Relaxed structures: TaSe2

Shear strain was applied to TaSe2 between [1-100] and [0001]. The strain is the decrease of the right angle between them, in hundredths of a radian. Only the atoms relaxed in the strained cells.

TaSe2 (P63/mmc), relaxed in r2SCAN+D3(BJ)-ATM (our DFT code):
{"group": "P6_3/mmc", "cell": {"a": 3.453, "c": 13.079}, "sites": [["Se", "4f", "1/3", "2/3", 0.6231], ["Ta", "2c", "1/3", "2/3", 0.25]]}

TaSe2 (P63/mmc), relaxed in rev-vdW-DF2 (CP2K):
{"group": "P6_3/mmc", "cell": {"a": 3.459, "c": 13.048}, "sites": [["Se", "4f", "1/3", "2/3", 0.621], ["Ta", "2c", "1/3", "2/3", 0.25]]}

TaSe2 (P63/mmc), +1.12% shear strain between [1-100] and [0001], relaxed in r2SCAN+D3(BJ) (our DFT code):
{"group": "C2/m", "cell": {"a": 5.971, "b": 3.447, "c": 12.975, "beta": 90.64}, "sites": [["Se", "4i", 0.1641, 0.5, 0.6221], ["Se", "4i", 0.1697, 0.5, 0.8779], ["Ta", "4i", 0.1664, 0.5, 0.25]]}

TaSe2 (P63/mmc), +1.12% shear strain between [1-100] and [0001], relaxed in rVV10 (our DFT code):
{"group": "C2/m", "cell": {"a": 6.055, "b": 3.496, "c": 13.072, "beta": 90.64}, "sites": [["Se", "4i", 0.1641, 0.5, 0.6204], ["Se", "4i", 0.1698, 0.5, 0.8795], ["Ta", "4i", 0.1664, 0.5, 0.2501]]}

TaSe2 (P63/mmc), +1.12% shear strain between [1-100] and [0001], relaxed in LDA (GPAW):
{"group": "C2/m", "cell": {"a": 5.869, "b": 3.388, "c": 12.574, "beta": 90.64}, "sites": [["Se", "4i", 0.1643, 0.5, 0.6178], ["Se", "4i", 0.17, 0.5, 0.882], ["Ta", "4i", 0.1662, 0.5, 0.2501]]}

TaSe2 (P63/mmc), +1.12% shear strain between [1-100] and [0001], relaxed in r2SCAN+D3(BJ)-ATM (our DFT code):
{"group": "C2/m", "cell": {"a": 5.98, "b": 3.453, "c": 13.08, "beta": 90.64}, "sites": [["Se", "4i", 0.1641, 0.5, 0.6232], ["Se", "4i", 0.1698, 0.5, 0.8769], ["Ta", "4i", 0.1664, 0.5, 0.25]]}

TaSe2 (P63/mmc), +1.12% shear strain between [1-100] and [0001], relaxed in HSE06+D3(BJ) (our DFT code):
{"group": "C2/m", "cell": {"a": 5.875, "b": 3.392, "c": 12.462, "beta": 90.64}, "sites": [["Se", "4i", 0.1644, 0.5, 0.6166], ["Se", "4i", 0.1699, 0.5, 0.8834], ["Ta", "4i", 0.1662, 0.5, 0.25]]}

TaSe2 (P63/mmc), +1.12% shear strain between [1-100] and [0001], relaxed in rev-vdW-DF2 (CP2K):
{"group": "C2/m", "cell": {"a": 5.991, "b": 3.459, "c": 13.049, "beta": 90.64}, "sites": [["Se", "4i", 0.1642, 0.5, 0.621], ["Se", "4i", 0.17, 0.5, 0.879], ["Ta", "4i", 0.1662, 0.5, 0.25]]}

TaSe2 (P63/mmc), +2.25% shear strain between [1-100] and [0001], relaxed in r2SCAN+D3(BJ) (our DFT code):
{"group": "C2/m", "cell": {"a": 5.971, "b": 3.447, "c": 12.976, "beta": 91.29}, "sites": [["Se", "4i", 0.1622, 0.5, 0.6221], ["Se", "4i", 0.1737, 0.5, 0.878], ["Ta", "4i", 0.1654, 0.5, 0.25]]}

TaSe2 (P63/mmc), +2.25% shear strain between [1-100] and [0001], relaxed in rVV10 (our DFT code):
{"group": "C2/m", "cell": {"a": 6.055, "b": 3.496, "c": 13.072, "beta": 91.29}, "sites": [["Se", "4i", 0.1617, 0.5, 0.6202], ["Se", "4i", 0.173, 0.5, 0.8793], ["Ta", "4i", 0.166, 0.5, 0.2503]]}

TaSe2 (P63/mmc), +2.25% shear strain between [1-100] and [0001], relaxed in LDA (GPAW):
{"group": "C2/m", "cell": {"a": 5.869, "b": 3.388, "c": 12.574, "beta": 91.29}, "sites": [["Se", "4i", 0.1643, 0.5, 0.6178], ["Se", "4i", 0.1758, 0.5, 0.8821], ["Ta", "4i", 0.1633, 0.5, 0.25]]}

TaSe2 (P63/mmc), +2.25% shear strain between [1-100] and [0001], relaxed in r2SCAN+D3(BJ)-ATM (our DFT code):
{"group": "C2/m", "cell": {"a": 5.98, "b": 3.453, "c": 13.08, "beta": 91.29}, "sites": [["Se", "4i", 0.1619, 0.5, 0.6231], ["Se", "4i", 0.1735, 0.5, 0.8769], ["Ta", "4i", 0.1656, 0.5, 0.25]]}

TaSe2 (P63/mmc), +2.25% shear strain between [1-100] and [0001], relaxed in HSE06+D3(BJ) (our DFT code):
{"group": "C2/m", "cell": {"a": 5.875, "b": 3.392, "c": 12.463, "beta": 91.29}, "sites": [["Se", "4i", 0.1634, 0.5, 0.6165], ["Se", "4i", 0.1746, 0.5, 0.8834], ["Ta", "4i", 0.1642, 0.5, 0.25]]}

TaSe2 (P63/mmc), +2.25% shear strain between [1-100] and [0001], relaxed in rev-vdW-DF2 (CP2K):
{"group": "C2/m", "cell": {"a": 5.991, "b": 3.459, "c": 13.049, "beta": 91.29}, "sites": [["Se", "4i", 0.1631, 0.5, 0.6209], ["Se", "4i", 0.1746, 0.5, 0.8789], ["Ta", "4i", 0.1645, 0.5, 0.2501]]}

TaSe2 (P63/mmc), +3.38% shear strain between [1-100] and [0001], relaxed in r2SCAN+D3(BJ) (our DFT code):
{"group": "C2/m", "cell": {"a": 5.972, "b": 3.447, "c": 12.977, "beta": 91.94}, "sites": [["Se", "4i", 0.1616, 0.5, 0.622], ["Se", "4i", 0.1789, 0.5, 0.8779], ["Ta", "4i", 0.1631, 0.5, 0.2501]]}

TaSe2 (P63/mmc), +3.38% shear strain between [1-100] and [0001], relaxed in rVV10 (our DFT code):
{"group": "C2/m", "cell": {"a": 6.056, "b": 3.496, "c": 13.073, "beta": 91.94}, "sites": [["Se", "4i", 0.1609, 0.5, 0.6204], ["Se", "4i", 0.1781, 0.5, 0.8795], ["Ta", "4i", 0.1638, 0.5, 0.25]]}

TaSe2 (P63/mmc), +3.38% shear strain between [1-100] and [0001], relaxed in LDA (GPAW):
{"group": "C2/m", "cell": {"a": 5.869, "b": 3.388, "c": 12.575, "beta": 91.94}, "sites": [["Se", "4i", 0.1616, 0.5, 0.6178], ["Se", "4i", 0.1788, 0.5, 0.8821], ["Ta", "4i", 0.1631, 0.5, 0.25]]}

TaSe2 (P63/mmc), +3.38% shear strain between [1-100] and [0001], relaxed in r2SCAN+D3(BJ)-ATM (our DFT code):
{"group": "C2/m", "cell": {"a": 5.981, "b": 3.453, "c": 13.081, "beta": 91.94}, "sites": [["Se", "4i", 0.162, 0.5, 0.623], ["Se", "4i", 0.1794, 0.5, 0.8768], ["Ta", "4i", 0.1626, 0.5, 0.2501]]}

TaSe2 (P63/mmc), +3.38% shear strain between [1-100] and [0001], relaxed in HSE06+D3(BJ) (our DFT code):
{"group": "C2/m", "cell": {"a": 5.875, "b": 3.392, "c": 12.464, "beta": 91.94}, "sites": [["Se", "4i", 0.1622, 0.5, 0.6165], ["Se", "4i", 0.1791, 0.5, 0.8834], ["Ta", "4i", 0.1626, 0.5, 0.2501]]}

TaSe2 (P63/mmc), +3.38% shear strain between [1-100] and [0001], relaxed in rev-vdW-DF2 (CP2K):
{"group": "C2/m", "cell": {"a": 5.992, "b": 3.459, "c": 13.05, "beta": 91.94}, "sites": [["Se", "4i", 0.1616, 0.5, 0.6209], ["Se", "4i", 0.179, 0.5, 0.8789], ["Ta", "4i", 0.163, 0.5, 0.2501]]}
